Relaxed structures: Hf2SnSe5Te

Sheets with different numbers of layers were taken from layered Hf2SnSe5Te, stacked as in the bulk. Each sheet stands free in vacuum, and its atoms and in-plane lattice relaxed.

A sheet of Hf2SnSe5Te (Cm), 1 layer, relaxed in HSE06+D3 (VASP):
9
Lattice="3.8093 0 0 -1.9047 9.99 0 0 0 16.3815" pbc="T T F"
Te 1.905 7.86 6.523
Se 0 4.321 6.648
Se 1.905 1.038 6.822
Hf 1.905 3.282 8.165
Sn 0 6.61 8.215
Hf 0 0.102 8.49
Se 0 2.342 9.831
Se 1.905 5.511 9.753
Se 0 8.893 9.875

A sheet of Hf2SnSe5Te (Cm), 1 layer, relaxed in rVV10 (our DFT code):
9
Lattice="3.8101 0 0 -1.9051 10.299 0 0 0 16.3815" pbc="T T F"
Te 1.905 8.17 6.441
Se 0 4.436 6.624
Se 1.905 1.112 6.76
Hf 1.905 3.378 8.172
Sn 0 6.784 8.263
Hf 0 0.144 8.472
Se 1.905 5.604 9.837
Se 0 2.376 9.88
Se 0 9.192 9.872

A sheet of Hf2SnSe5Te (Cm), 1 layer, relaxed in r2SCAN+D3(BJ) (our DFT code):
9
Lattice="3.8253 0 0 -1.9127 10.0291 0 0 0 16.3815" pbc="T T F"
Te 1.913 7.889 6.509
Se 0 4.339 6.658
Se 1.913 1.054 6.815
Hf 1.913 3.297 8.177
Sn 0 6.638 8.219
Hf 0 0.102 8.477
Se 0 2.338 9.837
Se 1.913 5.532 9.765
Se 0 8.928 9.865

A sheet of Hf2SnSe5Te (Cm), 2 layers, relaxed in HSE06+D3 (VASP):
18
Lattice="3.8065 0 0 -1.9033 9.9872 0 0 0 22.7199" pbc="T T F"
Te 1.903 7.815 6.432
Se 0 4.293 6.555
Se 1.903 1.01 6.717
Hf 1.903 3.251 8.068
Sn 0 6.576 8.136
Hf 0 0.069 8.379
Se 0 2.306 9.728
Se 1.903 5.47 9.671
Se 0 8.863 9.773
Te 1.903 1.225 12.973
Se 1.903 7.688 13.081
Se 0 4.401 13.243
Hf 0 6.644 14.587
Sn 1.903 9.972 14.668
Hf 1.903 3.468 14.915
Se 0 8.862 16.196
Se 0 2.274 16.309
Se 1.903 5.705 16.257

A sheet of Hf2SnSe5Te (Cm), 2 layers, relaxed in rVV10 (our DFT code):
18
Lattice="3.8093 0 0 -1.9047 10.3102 0 0 0 22.7199" pbc="T T F"
Te 1.905 8.152 6.436
Se 0 4.455 6.606
Se 1.905 1.117 6.721
Hf 1.905 3.389 8.134
Sn 0 6.796 8.293
Hf 0 0.142 8.419
Se 0 2.372 9.838
Se 1.905 5.581 9.855
Se 0 9.223 9.856
Te 1.905 1.286 12.847
Se 1.905 7.898 12.956
Se 0 4.54 13.094
Hf 0 6.821 14.481
Sn 1.905 10.236 14.67
Hf 1.905 3.591 14.824
Se 0 2.351 16.243
Se 1.905 5.833 16.206
Se 0 9.016 16.208

A sheet of Hf2SnSe5Te (Cm), 2 layers, relaxed in r2SCAN+D3(BJ) (our DFT code):
18
Lattice="3.8207 0 0 -1.9104 10.0273 0 0 0 22.7199" pbc="T T F"
Te 1.91 7.843 6.482
Se 0 4.316 6.629
Se 1.91 1.032 6.769
Hf 1.91 3.271 8.142
Sn 0 6.608 8.209
Hf 0 0.07 8.421
Se 0 2.304 9.794
Se 1.91 5.492 9.755
Se 0 8.905 9.826
Te 1.91 1.219 12.908
Se 1.91 7.722 13.021
Se 0 4.424 13.164
Hf 0 6.669 14.521
Sn 1.91 10.012 14.628
Hf 1.91 3.48 14.837
Se 0 2.287 16.241
Se 1.91 5.715 16.19
Se 0 8.884 16.151
